Relaxed structures: LaO2

The crystal structure of LaO2 was changed from C2/m to fluorite, anatase or rutile. The composition was held, and the atoms and the lattice relaxed within each structure's symmetry.

LaO2 (C2/m), relaxed in r2SCAN (VASP):
{"group": "C2/m", "cell": {"a": 6.804, "b": 4.122, "c": 6.676, "beta": 97.83}, "sites": [["La", "4i", 0.2008, 0, 0.2312], ["O", "4i", 0.0737, 0.5, 0.4266], ["O", "4i", 0.1532, 0, 0.8614]]}

LaO2 (C2/m), relaxed in MS1 (VASP):
{"group": "C2/m", "cell": {"a": 6.803, "b": 4.123, "c": 6.714, "beta": 98.22}, "sites": [["La", "4i", 0.2023, 0, 0.2298], ["O", "4i", 0.0756, 0.5, 0.4263], ["O", "4i", 0.1525, 0, 0.8624]]}

LaO2 (C2/m), relaxed in WC (SIESTA):
{"group": "C2/m", "cell": {"a": 6.77, "b": 4.121, "c": 6.61, "beta": 97.38}, "sites": [["La", "4i", 0.1991, 0, 0.2321], ["O", "4i", 0.0738, 0.5, 0.4249], ["O", "4i", 0.1543, 0, 0.8614]]}

LaO2 (Fm-3m), unstable to distortion according to a learned potential, relaxed in r2SCAN (VASP):
{"group": "Fm-3m", "cell": {"a": 5.735}, "sites": [["La", "4a", 0, 0, 0], ["O", "8c", 0.25, 0.25, 0.25]]}

LaO2 (Fm-3m), unstable to distortion according to a learned potential, relaxed in PBEsol (VASP):
{"group": "Fm-3m", "cell": {"a": 5.675}, "sites": [["La", "4a", 0, 0, 0], ["O", "8c", 0.25, 0.25, 0.25]]}

LaO2 (Fm-3m), unstable to distortion according to a learned potential, relaxed in MS1 (VASP):
{"group": "Fm-3m", "cell": {"a": 5.737}, "sites": [["La", "4a", 0, 0, 0], ["O", "8c", 0.25, 0.25, 0.25]]}

LaO2 (Fm-3m), unstable to distortion according to a learned potential, relaxed in WC (SIESTA):
{"group": "Fm-3m", "cell": {"a": 5.702}, "sites": [["La", "4a", 0, 0, 0], ["O", "8c", 0.25, 0.25, 0.25]]}

LaO2 (I41/amd), unstable to distortion according to a learned potential, relaxed in r2SCAN (VASP):
{"group": "I4_1/amd", "origin": 2, "cell": {"a": 4.405, "c": 12.77}, "sites": [["La", "4a", 0, 0.25, 0.875], ["O", "8e", 0, 0.25, 0.0637]]}

LaO2 (I41/amd), unstable to distortion according to a learned potential, relaxed in PBEsol (VASP):
{"group": "I4_1/amd", "origin": 2, "cell": {"a": 4.365, "c": 12.644}, "sites": [["La", "4a", 0, 0.25, 0.875], ["O", "8e", 0, 0.25, 0.0637]]}

LaO2 (I41/amd), unstable to distortion according to a learned potential, relaxed in MS1 (VASP):
{"group": "I4_1/amd", "origin": 2, "cell": {"a": 4.393, "c": 12.778}, "sites": [["La", "4a", 0, 0.25, 0.875], ["O", "8e", 0, 0.25, 0.0634]]}

LaO2 (I41/amd), unstable to distortion according to a learned potential, relaxed in WC (SIESTA):
{"group": "I4_1/amd", "origin": 2, "cell": {"a": 4.405, "c": 12.745}, "sites": [["La", "4a", 0, 0.25, 0.875], ["O", "8e", 0, 0.25, 0.063]]}

LaO2 (P42/mnm), unstable to distortion according to a learned potential, relaxed in r2SCAN (VASP):
{"group": "P4_2/mnm", "cell": {"a": 4.708, "c": 4.452}, "sites": [["La", "2a", 0, 0, 0], ["O", "4f", 0.167, 0.833, 0.5]]}

LaO2 (P42/mnm), unstable to distortion according to a learned potential, relaxed in PBEsol (VASP):
{"group": "P4_2/mnm", "cell": {"a": 4.661, "c": 4.423}, "sites": [["La", "2a", 0, 0, 0], ["O", "4f", 0.1661, 0.8339, 0.5]]}

LaO2 (P42/mnm), unstable to distortion according to a learned potential, relaxed in MS1 (VASP):
{"group": "P4_2/mnm", "cell": {"a": 4.734, "c": 4.43}, "sites": [["La", "2a", 0, 0, 0], ["O", "4f", 0.1683, 0.8317, 0.5]]}

LaO2 (P42/mnm), unstable to distortion according to a learned potential, relaxed in WC (SIESTA):
{"group": "P4_2/mnm", "cell": {"a": 4.662, "c": 4.469}, "sites": [["La", "2a", 0, 0, 0], ["O", "4f", 0.1636, 0.8364, 0.5]]}
